Relaxed structures: RuCo2NiSi8

Shear strain was applied to RuCo2NiSi8 between [010] and [001]. The strain is the decrease of the right angle between them, in hundredths of a radian. Indices refer to the conventional cell of the ordered crystal (Cm). Only the atoms relaxed in the strained cells.

RuCo2NiSi8 (Cm), +0.75% shear strain between [010] and [001], relaxed in PBE (VASP):
12
Lattice="-1.9047 1.0295 -6.3298 1.9123 1.0438 -6.3298 -0.0252 -6.7073 0.0176" pbc="T T T"
Si -0.009 -0.076 -11.773
Si -0.012 -4.61 -10.303
Co 0 -0.055 -9.457
Si -0.011 -2.292 -8.762
Si 0.007 -0.045 -7.132
Ru -0.011 -2.357 -6.321
Co -1.904 1.002 -6.327
Si -0.023 -4.649 -5.536
Si -0.004 -2.229 -3.875
Ni -0.016 -4.513 -3.191
Si -0.005 -0.036 -2.337
Si -0.012 -4.598 -0.846

RuCo2NiSi8 (Cm), +1.5% shear strain between [010] and [001], relaxed in PBE (VASP):
12
Lattice="-1.9008 1.0224 -6.3298 1.9162 1.0509 -6.3298 -0.0504 -6.7073 0.0176" pbc="T T T"
Si -0.019 -0.076 -11.773
Si -0.024 -4.61 -10.303
Co 0 -0.055 -9.457
Si -0.022 -2.292 -8.762
Si 0.013 -0.045 -7.133
Ru -0.023 -2.357 -6.321
Co -1.899 0.995 -6.327
Si -0.045 -4.649 -5.536
Si -0.009 -2.228 -3.875
Ni -0.031 -4.514 -3.191
Si -0.01 -0.036 -2.337
Si -0.024 -4.598 -0.846

RuCo2NiSi8 (Cm), +2.25% shear strain between [010] and [001], relaxed in PBE (VASP):
12
Lattice="-1.897 1.0152 -6.3298 1.92 1.0581 -6.3299 -0.0756 -6.7073 0.0176" pbc="T T T"
Si -0.028 -0.077 -11.772
Si -0.036 -4.609 -10.303
Co 0 -0.055 -9.457
Si -0.033 -2.292 -8.762
Si 0.019 -0.044 -7.133
Ru -0.034 -2.356 -6.321
Co -1.894 0.988 -6.327
Si -0.068 -4.649 -5.536
Si -0.013 -2.228 -3.876
Ni -0.047 -4.514 -3.191
Si -0.015 -0.036 -2.337
Si -0.037 -4.598 -0.846
